Computed properties of Sc2TiGaC (P4/mmm)

The starting structure is a calculated one from the Alexandria database (agm001613406).

How was it computed?
We optimised the atoms and lattice with plane-wave r2SCAN in our DFT code, keeping the symmetry. For comparison we relaxed it with the hybrid HSE06 (our DFT code), PBEsol (our DFT code) and the machine-learned potential MACE-MPA-0.

Computing times, on virtual CPUs of a shared AMD EPYC server
Method | k-points | One run
r2SCAN (our DFT code) | 8×8×9 | 30 s on 1 CPU
r2SCAN (VASP) | 8×8×9 | not given
PBEsol (our DFT code) | 8×8×9 | 22 s on 1 CPU
r2SCAN (our DFT code, second run) | 8×8×9 | 20 s on 1 CPU
TASK (VASP) | 8×8×9 | not given
HSE06 (our DFT code) | 7×7×7 | 61 s on 2 CPUs
MACE-MPA-0 | n/a | under 1 s on 1 CPU
PBEsol+DMFT (w2dynamics) | 12×10×10 | not given
One run is the wall time to compute the 5-atom cell from scratch, at fixed geometry with those k-points, plus any analysis of its bands, orbitals and charges, which differs between methods. DMFT's k-points and times are for primitive cells, which can have fewer atoms, and one run covers its bands and all the iterations of its loop.

The formation energy's elemental references include diamond-cubic C. HSE06 tends to make a metal's bands too wide and its moments too large, so a GGA is often nearer to measurement. The density of states is a broadened average over interpolated bands, and can be 20% or more from the value at the Fermi level itself.

What does the calculation predict?
Formation energy (eV/atom): r2SCAN gives −0.767, HSE06 gives −0.748, PBEsol gives −0.684, MACE-MPA-0 gives −0.645
Volume per atom (Å³): r2SCAN gives 16.52, HSE06 gives 16.42, PBEsol gives 16.14, MACE-MPA-0 gives 16.67
Bulk modulus (GPa): HSE06 gives 126, PBEsol gives 124, MACE-MPA-0 gives 108
Density of states at E_F (states/eV per atom): r2SCAN gives 0.45, HSE06 gives 0.34, PBEsol gives 0.47
Shear modulus (GPa): HSE06 gives 105, PBEsol gives 99, MACE-MPA-0 gives 85
Debye temperature from elasticity (K): HSE06 gives 628, PBEsol gives 608, MACE-MPA-0 gives 567

It has no band gap in r2SCAN, and the states at the Fermi level are mainly Ti d and Sc d. It has none in HSE06 either. Dynamical mean-field theory (PBEsol+DMFT in w2dynamics; U = 3.7 eV and J = 0.57 eV on Ti d) describes the paramagnet at 600 K. Such results depend on U and J. The paramagnet is a Fermi liquid. It has a mass enhancement of 1.1 and no large unscreened d moment.

What is known of its stability?
At 0 K, r2SCAN finds no imaginary vibration at the zone centre, though MACE-MPA-0 finds it unstable, with imaginary vibration in a supercell of 40 atoms (down to 31i cm⁻¹).

Where are the atoms?
The crystal is tetragonal (P4/mmm). Its primitive cell in extended XYZ format, in Å:
5
Lattice="4.4313 0 0 0 4.4313 0 0 0 4.2068" pbc="T T T"
C 0 0 2.103
Sc 0 2.216 2.103
Sc 2.216 0 2.103
Ti 0 0 0
Ga 2.216 2.216 0